Relaxed structures: ScIn2AlN4

In ScIn2AlN4, one Al atom in 4 was replaced by Si or Hg. All runs used one cell of 32 atoms, in which the atoms and the lattice relaxed.

Si substituting for Al in ScIn2AlN4 (P-42m), 1 in 4, relaxed in PBE:
{"group": "I-42m", "cell": {"a": 9.743, "c": 9.522}, "sites": [["Al", "2b", 0, 0, 0.5], ["Al", "4c", 0, 0.5, 0], ["In", "16j", 0.0009, 0.2492, 0.7501], ["N", "8i", 0.1095, 0.1095, 0.1029], ["N", "8i", 0.1185, 0.1185, 0.6097], ["N", "16j", 0.1185, 0.3813, 0.3896], ["Sc", "8i", 0.2489, 0.2489, 0.0002], ["Si", "2a", 0, 0, 0]]}

Si substituting for Al in ScIn2AlN4 (P-42m), 1 in 4, relaxed in r2SCAN:
{"group": "I-42m", "cell": {"a": 9.666, "c": 9.45}, "sites": [["Al", "2b", 0, 0, 0.5], ["Al", "4c", 0, 0.5, 0], ["In", "16j", 0.0007, 0.2492, 0.7502], ["N", "8i", 0.1091, 0.1091, 0.1035], ["N", "8i", 0.118, 0.118, 0.6105], ["N", "16j", 0.1182, 0.3818, 0.389], ["Sc", "8i", 0.249, 0.249, 0.0003], ["Si", "2a", 0, 0, 0]]}

Hg substituting for Al in ScIn2AlN4 (P-42m), 1 in 4, spin-polarized, relaxed in PBE:
{"group": "I-42m", "cell": {"a": 9.876, "c": 9.585}, "sites": [["Al", "2b", 0, 0, 0.5], ["Al", "4c", 0, 0.5, 0], ["Hg", "2a", 0, 0, 0], ["In", "16j", 0.0025, 0.2547, 0.7461], ["N", "8i", 0.1159, 0.1159, 0.6108], ["N", "8i", 0.1398, 0.1398, 0.1312], ["N", "16j", 0.1153, 0.3825, 0.8912], ["Sc", "8i", 0.2451, 0.2451, 0.4974]]}

Hg substituting for Al in ScIn2AlN4 (P-42m), 1 in 4, spin-polarized, relaxed in r2SCAN:
{"group": "I-42m", "cell": {"a": 9.804, "c": 9.498}, "sites": [["Al", "2b", 0, 0, 0.5], ["Al", "4c", 0, 0.5, 0], ["Hg", "2a", 0, 0, 0], ["In", "16j", 0.0028, 0.2548, 0.7465], ["N", "8i", 0.1154, 0.1154, 0.6118], ["N", "8i", 0.1394, 0.1394, 0.1309], ["N", "16j", 0.1153, 0.3832, 0.8906], ["Sc", "8i", 0.2447, 0.2447, 0.4971]]}
